Relaxed structures: La2Pd4InSi3

One point defect at a time was put into La2Pd4InSi3: La vacancy; H interstitial. The perfect cell has 30 atoms. Its lattice was held, and the atoms relaxed.

La2Pd4InSi3 (P-4m2), relaxed in r2SCAN:
{"group": "P-4m2", "cell": {"a": 4.323, "c": 10.364}, "sites": [["In", "1c", 0.5, 0.5, 0.5], ["La", "2g", 0, 0.5, 0.7574], ["Pd", "1a", 0, 0, 0], ["Pd", "1b", 0.5, 0.5, 0], ["Pd", "2g", 0, 0.5, 0.3538], ["Si", "1d", 0, 0, 0.5], ["Si", "2g", 0, 0.5, 0.1199]]}

La2Pd4InSi3 (P-4m2), relaxed in PBEsol:
{"group": "P-4m2", "cell": {"a": 4.263, "c": 10.377}, "sites": [["In", "1c", 0.5, 0.5, 0.5], ["La", "2g", 0, 0.5, 0.7569], ["Pd", "1a", 0, 0, 0], ["Pd", "1b", 0.5, 0.5, 0], ["Pd", "2g", 0, 0.5, 0.3525], ["Si", "1d", 0, 0, 0.5], ["Si", "2g", 0, 0.5, 0.1209]]}

A neutral La vacancy in La2Pd4InSi3 (P-4m2), 30-atom cell, relaxed in r2SCAN:
29
Lattice="4.3227 4.3227 0 -8.6455 4.3227 0 0 0 10.3645" pbc="T T T"
Pd -0.019 4.334 0.042
Pd -4.304 8.634 0.042
Pd -2.158 2.185 0.058
Pd -6.487 6.46 0.058
Si 2.161 4.323 1.171
Si -6.453 4.272 1.255
Si -2.192 4.373 1.255
La -4.319 2.187 2.55
La -4.326 6.458 2.55
Pd 2.161 4.323 3.56
Pd -6.539 4.322 3.672
Pd -2.106 4.323 3.672
In -2.015 2.124 5.101
In 2.015 2.199 5.101
Si -4.323 4.323 5.169
Si 0.021 4.34 5.172
Si 4.301 4.306 5.172
In -2.161 6.484 5.2
Pd -4.254 2.167 6.653
Pd -4.391 6.478 6.653
Pd 0 2.161 6.814
La -6.484 4.322 7.826
La -2.161 4.324 7.826
La 2.161 4.323 7.854
Si -4.317 2.169 9.12
Si -4.329 6.476 9.12
Si 0 2.161 9.211
Pd -2.161 6.484 10.341
Pd -4.323 4.323 10.362

A neutral La vacancy in La2Pd4InSi3 (P-4m2), 30-atom cell, relaxed in PBEsol:
29
Lattice="4.2625 4.2625 0 -8.525 4.2625 0 0 0 10.3775" pbc="T T T"
Pd -2.128 2.151 0.05
Pd -8.512 4.256 0.036
Pd -4.263 4.263 0.001
Pd -0.013 4.269 0.036
Pd -6.397 6.374 0.05
Si 2.131 4.263 1.202
Si -6.372 4.221 1.267
Si -2.153 4.304 1.267
La -4.259 2.159 2.551
La -4.266 6.366 2.551
Pd 2.131 4.263 3.574
Pd -6.448 4.259 3.663
Pd -2.077 4.266 3.663
In -2.015 2.103 5.119
In 2.015 2.159 5.119
Si 4.241 4.245 5.179
Si -4.263 4.263 5.173
Si 0.021 4.28 5.179
In -2.131 6.394 5.206
Pd -4.205 2.141 6.688
Pd -4.32 6.384 6.688
Pd 0 2.131 6.808
La -6.395 4.259 7.834
La -2.13 4.266 7.834
La 2.131 4.263 7.85
Si -4.254 2.135 9.125
Si -4.271 6.39 9.125
Si 0 2.131 9.189
Pd -2.131 6.394 10.358

A neutral H interstitial in La2Pd4InSi3 (P-4m2), 30-atom cell, relaxed in r2SCAN:
31
Lattice="4.3227 4.3227 0 -8.6455 4.3227 0 0 0 10.3645" pbc="T T T"
Pd -2.181 2.097 0.024
Pd -4.344 4.246 0.026
Pd 0.001 4.254 0.023
Pd -6.493 6.417 0.045
Pd -2.141 6.407 0.045
Pd -4.338 8.582 0.033
Si -2.17 4.246 1.263
Si -6.502 4.253 1.283
Si 2.155 4.261 1.284
La -0.023 2.102 2.524
La -4.324 6.408 2.533
La -0.016 6.41 2.559
Pd -6.479 4.208 3.707
Pd -2.161 4.259 3.676
Pd 2.175 4.293 3.712
In -6.534 6.412 5.077
In -2.164 2.126 5.214
Si -4.326 4.229 5.189
Si -0.012 4.264 5.21
In -2.224 6.384 5.243
Si -4.318 8.591 5.191
Pd -0.006 2.102 6.716
Pd -4.393 6.397 6.746
Pd -0.013 6.421 6.701
H -6.108 6.408 7.056
La -6.519 4.214 7.879
La -2.168 4.26 7.896
La 2.144 4.285 7.878
Si -0.01 6.415 9.126
Si -0.008 2.093 9.152
Si -4.309 6.413 9.207

A neutral H interstitial in La2Pd4InSi3 (P-4m2), 30-atom cell, relaxed in PBEsol:
31
Lattice="4.2625 4.2625 0 -8.525 4.2625 0 0 0 10.3775" pbc="T T T"
Pd -2.149 2.07 0.023
Pd -4.278 4.182 0.025
Pd -0.004 4.2 0.023
Pd -6.403 6.329 0.046
Pd -2.116 6.315 0.041
Pd -4.275 8.461 0.03
Si -6.408 4.191 1.286
Si -2.14 4.187 1.278
Si 2.124 4.204 1.288
La -0.017 2.072 2.53
La -4.263 6.318 2.534
La -0.015 6.322 2.571
Pd -6.394 4.144 3.689
Pd -2.133 4.199 3.674
Pd 2.14 4.238 3.693
In -6.429 6.323 5.077
In -2.113 2.093 5.228
Si -4.271 4.171 5.199
Si -0.006 4.208 5.213
Si -4.263 8.467 5.201
In -2.198 6.298 5.254
Pd 0.025 2.076 6.742
Pd -0.008 6.332 6.717
Pd -4.347 6.306 6.764
H -6.064 6.32 7.099
La -6.43 4.142 7.891
La -2.135 4.198 7.896
La 2.118 4.24 7.891
Si -0.011 6.327 9.126
Si -0.002 2.067 9.157
Si -4.259 6.319 9.198
